Relaxed structures: Ag6InGa8

One point defect at a time was put into Ag6InGa8: Ag-on-Ga antisite (9-fold site); In-on-Ga antisite (10-fold site); Ga-on-Ag antisite. The perfect cell has 30 atoms. Its lattice was held, and the atoms relaxed.

A neutral Ag-on-Ga antisite (9-fold site) in Ag6InGa8 (R-3), 30-atom cell, relaxed in r2SCAN:
{"group": "R3", "cell": {"a": 7.698, "c": 32.104}, "sites": [["Ag", "3a", 0, 0, 0.392], ["Ag", "9b", 0.0371, 0.7964, 0.6795], ["Ag", "9b", 0.0385, 0.8015, 0.1795], ["Ag", "9b", 0.1336, 0.4259, 0.9875], ["Ag", "9b", 0.1393, 0.4259, 0.4873], ["Ga", "3a", 0, 0, 0.1125], ["Ga", "3a", 0, 0, 0.6124], ["Ga", "3a", 0, 0, 0.8885], ["Ga", "9b", 0.0006, 0.664, 0.0958], ["Ga", "9b", 0.0012, 0.3393, 0.9037], ["Ga", "9b", 0.0019, 0.3443, 0.4035], ["Ga", "9b", 0.0062, 0.6697, 0.9294], ["In", "3a", 0, 0, 0.5036], ["In", "3a", 0, 0, 0.9923]]}

A neutral Ag-on-Ga antisite (9-fold site) in Ag6InGa8 (R-3), 30-atom cell, relaxed in PBEsol:
{"group": "R3", "cell": {"a": 7.678, "c": 31.428}, "sites": [["Ag", "3a", 0, 0, 0.3921], ["Ag", "9b", 0.0323, 0.7938, 0.6798], ["Ag", "9b", 0.036, 0.7992, 0.1797], ["Ag", "9b", 0.1322, 0.4261, 0.987], ["Ag", "9b", 0.1354, 0.4283, 0.4873], ["Ga", "3a", 0, 0, 0.1116], ["Ga", "3a", 0, 0, 0.6119], ["Ga", "3a", 0, 0, 0.8891], ["Ga", "9b", 0.0004, 0.3441, 0.4029], ["Ga", "9b", 0.0023, 0.6618, 0.0965], ["Ga", "9b", 0.0066, 0.6724, 0.9297], ["Ga", "9b", 0.0077, 0.3338, 0.2367], ["In", "3a", 0, 0, 0.5007], ["In", "3a", 0, 0, 0.9956]]}

A neutral In-on-Ga antisite (10-fold site) in Ag6InGa8 (R-3), 30-atom cell, relaxed in r2SCAN:
30
Lattice="-7.6983 0 0 -3.8492 -6.6669 0 -3.8492 -2.2223 10.7015" pbc="T T T"
Ag -5.504 -1.815 0.331
Ag -3.264 -3.748 0.419
Ag -2.745 -0.845 0.36
Ga -7.689 -4.451 1.709
Ga -5.081 -4.625 2.217
Ga -9.161 -2.272 2.213
Ga -8.959 -6.626 2.252
Ga -6.48 -6.784 3.103
Ga -10.285 -4.431 3.096
In -6.376 -2.285 3.079
Ga -11.618 -6.632 3.642
Ag -8.282 -7.319 4.971
Ag -4.878 -3.614 5.004
Ag -9.847 -2.517 4.952
In -7.676 -4.445 5.476
Ag -10.424 -5.364 5.744
Ag -5.54 -6.41 5.799
Ag -7.097 -1.565 5.815
Ga -3.844 -2.243 7.128
Ga -9.022 -6.665 7.606
Ga -8.95 -2.224 7.634
Ga -5.14 -4.497 7.654
Ga -6.422 -6.702 8.434
Ga -10.299 -4.489 8.418
Ga -6.405 -2.171 8.448
Ga -7.691 -4.441 8.914
Ag -12.603 -7.912 10.252
Ag -9.854 -6.862 10.267
Ag -12.128 -5.006 10.316
In -7.685 -8.822 10.618

A neutral In-on-Ga antisite (10-fold site) in Ag6InGa8 (R-3), 30-atom cell, relaxed in PBEsol:
30
Lattice="-7.6775 0 0 -3.8388 -6.6489 0 -3.8388 -2.2163 10.476" pbc="T T T"
Ag -5.485 -1.849 0.328
Ag -3.224 -3.739 0.41
Ag -2.756 -0.824 0.367
Ga -7.676 -4.446 1.699
Ga -8.981 -6.616 2.202
Ga -5.046 -4.605 2.158
Ga -9.12 -2.221 2.169
Ga -6.491 -6.723 3.048
Ga -10.238 -4.393 3.042
In -6.363 -2.301 3.02
Ga -11.582 -6.623 3.54
Ag -9.814 -2.479 4.845
Ag -8.298 -7.318 4.855
Ag -4.84 -3.633 4.877
In -7.661 -4.435 5.318
Ag -10.408 -5.343 5.631
Ag -5.54 -6.408 5.673
Ag -7.07 -1.552 5.703
Ga -3.836 -2.239 6.986
Ga -8.975 -6.621 7.438
Ga -5.144 -4.491 7.475
Ga -8.916 -2.231 7.467
Ga -10.287 -4.468 8.249
Ga -6.392 -6.7 8.274
Ga -6.369 -2.148 8.28
Ga -7.661 -4.424 8.712
Ag -12.553 -7.921 10.04
Ag -9.817 -6.826 10.049
Ag -12.12 -5.014 10.09
In -7.663 -8.82 10.432

A neutral Ga-on-Ag antisite in Ag6InGa8 (R-3), 30-atom cell, relaxed in r2SCAN:
30
Lattice="-7.6983 0 0 -3.8492 -6.6669 0 -3.8492 -2.2223 10.7015" pbc="T T T"
In -11.534 -6.657 0.02
Ag -3.227 -3.801 0.371
Ag -5.491 -1.923 0.392
Ag -2.755 -0.902 0.397
Ga -7.703 -4.482 1.782
Ga -5.059 -4.409 2.244
Ga -9.002 -6.736 2.301
Ga -9.047 -2.198 2.275
Ga -6.448 -2.292 3.048
Ga -6.457 -6.658 3.104
Ga -10.243 -4.4 3.088
Ga -11.552 -6.653 3.562
Ga -8.365 -7.423 4.911
Ag -4.947 -3.533 4.947
Ag -9.916 -2.484 4.969
In -7.708 -4.445 5.369
Ag -5.509 -6.361 5.733
Ag -10.447 -5.367 5.737
Ag -7.139 -1.583 5.74
Ga -3.847 -2.221 7.158
Ga -8.996 -6.628 7.632
Ga -5.137 -4.474 7.628
Ga -8.945 -2.219 7.63
Ga -6.356 -6.687 8.407
Ga -10.299 -4.478 8.425
Ga -6.416 -2.148 8.424
Ga -7.675 -4.431 8.92
Ag -12.617 -7.958 10.298
Ag -9.859 -6.948 10.328
Ag -12.104 -5.06 10.33

A neutral Ga-on-Ag antisite in Ag6InGa8 (R-3), 30-atom cell, relaxed in PBEsol:
30
Lattice="-7.6775 0 0 -3.8388 -6.6489 0 -3.8388 -2.2163 10.476" pbc="T T T"
In -11.504 -6.637 0.014
Ag -3.183 -3.779 0.375
Ag -5.481 -1.951 0.387
Ag -2.769 -0.867 0.4
Ga -7.681 -4.461 1.754
Ga -8.986 -6.73 2.216
Ga -5.017 -4.398 2.18
Ga -9.039 -2.163 2.221
Ga -10.18 -4.389 3.041
Ga -6.446 -2.31 2.987
Ga -6.451 -6.606 3.056
Ga -11.513 -6.634 3.473
Ga -8.373 -7.429 4.795
Ag -4.923 -3.545 4.834
Ag -9.893 -2.452 4.859
In -7.691 -4.434 5.272
Ag -5.495 -6.372 5.623
Ag -10.451 -5.323 5.632
Ag -7.092 -1.572 5.619
Ga -3.837 -2.235 7.04
Ga -8.966 -6.593 7.445
Ga -8.903 -2.226 7.45
Ga -5.142 -4.48 7.459
Ga -6.345 -6.694 8.244
Ga -10.284 -4.463 8.269
Ga -6.382 -2.129 8.256
Ga -7.651 -4.417 8.723
Ag -12.566 -7.956 10.071
Ag -9.826 -6.9 10.097
Ag -12.096 -5.05 10.11
